Relaxed structures: Cd4S3Se

The amount of In in Cd4S3Se was varied, by putting it in place of one Cd atom (site 2 of 4) in cells of 32 and 8 atoms. In each cell the atoms and the lattice relaxed.

Cd4S3Se (P3m1), relaxed in MS2 (GPAW):
{"group": "P3m1", "cell": {"a": 4.199, "c": 13.668}, "sites": [["Cd", "1a", 0, 0, 0.2428], ["Cd", "1a", 0, 0, 0.7524], ["Cd", "1c", "2/3", "1/3", 0.5078], ["Cd", "1c", "2/3", "1/3", 0.9975], ["S", "1a", 0, 0, 0.9389], ["S", "1c", "2/3", "1/3", 0.184], ["S", "1c", "2/3", "1/3", 0.6939], ["Se", "1a", 0, 0, 0.4366]]}

Cd4S3Se (P3m1), relaxed in PBE+D4 (CP2K):
{"group": "P3m1", "cell": {"a": 4.2, "c": 13.704}, "sites": [["Cd", "1a", 0, 0, 0.242], ["Cd", "1a", 0, 0, 0.7529], ["Cd", "1c", "2/3", "1/3", 0.5088], ["Cd", "1c", "2/3", "1/3", 0.9975], ["S", "1a", 0, 0, 0.9389], ["S", "1c", "2/3", "1/3", 0.1836], ["S", "1c", "2/3", "1/3", 0.6943], ["Se", "1a", 0, 0, 0.436]]}

In substituting for Cd (site 2 of 4) in Cd4S3Se (P3m1), 6.25% In, relaxed in r2SCAN (VASP):
{"group": "P3m1", "cell": {"a": 8.447, "c": 13.775}, "sites": [["Cd", "1a", 0, 0, 0.5083], ["Cd", "1c", "2/3", "1/3", 0.2446], ["Cd", "1c", "2/3", "1/3", 0.7511], ["Cd", "3d", 0.0002, 0.5001, 0.5082], ["Cd", "3d", 0.1668, 0.3337, 0.7501], ["Cd", "3d", 0.1682, 0.3365, 0.2437], ["Cd", "3d", 0.5017, 0.0035, 0.9991], ["In", "1a", 0, 0, 0.9972], ["S", "1a", 0, 0, 0.1819], ["S", "1a", 0, 0, 0.6941], ["S", "1c", "2/3", "1/3", 0.9377], ["S", "3d", 0, 0.5, 0.6941], ["S", "3d", 0.1658, 0.3316, 0.9389], ["S", "3d", 0.5004, 0.0007, 0.184], ["Se", "1c", "2/3", "1/3", 0.4374], ["Se", "3d", 0.1665, 0.3329, 0.4365]]}

In substituting for Cd (site 2 of 4) in Cd4S3Se (P3m1), 6.25% In, relaxed in PBE (VASP):
{"group": "P3m1", "cell": {"a": 8.519, "c": 13.908}, "sites": [["Cd", "1a", 0, 0, 0.5082], ["Cd", "1c", "2/3", "1/3", 0.2448], ["Cd", "1c", "2/3", "1/3", 0.751], ["Cd", "3d", 0.0003, 0.5001, 0.5084], ["Cd", "3d", 0.1667, 0.3335, 0.75], ["Cd", "3d", 0.1684, 0.3368, 0.2436], ["Cd", "3d", 0.502, 0.004, 0.9994], ["In", "1a", 0, 0, 0.9972], ["S", "1a", 0, 0, 0.1819], ["S", "1a", 0, 0, 0.6938], ["S", "1c", "2/3", "1/3", 0.9374], ["S", "3d", 0.0001, 0.5, 0.694], ["S", "3d", 0.1659, 0.3319, 0.9387], ["S", "3d", 0.5004, 0.0008, 0.184], ["Se", "1c", "2/3", "1/3", 0.4375], ["Se", "3d", 0.1665, 0.333, 0.4365]]}

In substituting for Cd (site 2 of 4) in Cd4S3Se (P3m1), 6.25% In, relaxed in PBE+D4 (CP2K):
{"group": "P3m1", "cell": {"a": 8.428, "c": 13.769}, "sites": [["Cd", "1a", 0, 0, 0.5089], ["Cd", "1c", "2/3", "1/3", 0.2444], ["Cd", "1c", "2/3", "1/3", 0.7514], ["Cd", "3d", 0.0003, 0.5001, 0.5087], ["Cd", "3d", 0.1669, 0.3338, 0.7502], ["Cd", "3d", 0.1682, 0.3365, 0.2434], ["Cd", "3d", 0.5018, 0.0036, 0.9993], ["In", "1a", 0, 0, 0.997], ["S", "1a", 0, 0, 0.1827], ["S", "1a", 0, 0, 0.6943], ["S", "1c", "2/3", "1/3", 0.9376], ["S", "3d", 0.1669, 0.3338, 0.9384], ["S", "3d", 0.5001, 0.0002, 0.6941], ["S", "3d", 0.5004, 0.0008, 0.1839], ["Se", "1c", "2/3", "1/3", 0.437], ["Se", "3d", 0.1665, 0.3329, 0.4362]]}

In substituting for Cd (site 2 of 4) in Cd4S3Se (P3m1), 25% In, relaxed in r2SCAN (VASP):
8
Lattice="4.3217 0 0 -2.1608 3.7427 0 0 0 13.5473" pbc="T T T"
S 2.161 1.248 2.542
Cd 0 0 3.297
Se 0 0 5.962
Cd 2.161 1.248 6.858
S 2.161 1.248 9.421
Cd 0 0 10.131
S 0 0 12.738
In 2.161 1.248 13.454

In substituting for Cd (site 2 of 4) in Cd4S3Se (P3m1), 25% In, relaxed in PBE (VASP):
8
Lattice="4.3321 0 0 -2.1661 3.7517 0 0 0 13.9024" pbc="T T T"
S 2.166 1.251 2.629
Cd 0 0 3.428
Se 0 0 6.116
Cd 2.166 1.251 7.049
S 2.166 1.251 9.63
Cd 0 0 10.379
S 0 0 13.007
In 2.166 1.251 13.854

In substituting for Cd (site 2 of 4) in Cd4S3Se (P3m1), 25% In, relaxed in MS2 (GPAW):
8
Lattice="4.3104 0 0 -2.1552 3.7329 0 0 0 13.4888" pbc="T T T"
S 2.155 1.244 2.535
Cd 0 0 3.288
Se 0 0 5.939
Cd 2.155 1.244 6.822
S 2.155 1.244 9.379
Cd 0 0 10.081
S 0 0 12.684
In 2.155 1.244 13.398

In substituting for Cd (site 2 of 4) in Cd4S3Se (P3m1), 25% In, relaxed in PBE+D4 (CP2K):
8
Lattice="4.2967 0 0 -2.1484 3.7211 0 0 0 13.6723" pbc="T T T"
S 2.148 1.24 2.585
Cd 0 0 3.351
Se 0 0 6.012
Cd 2.148 1.24 6.932
S 2.148 1.24 9.488
Cd 0 0 10.208
S 0 0 12.809
In 2.148 1.24 13.613
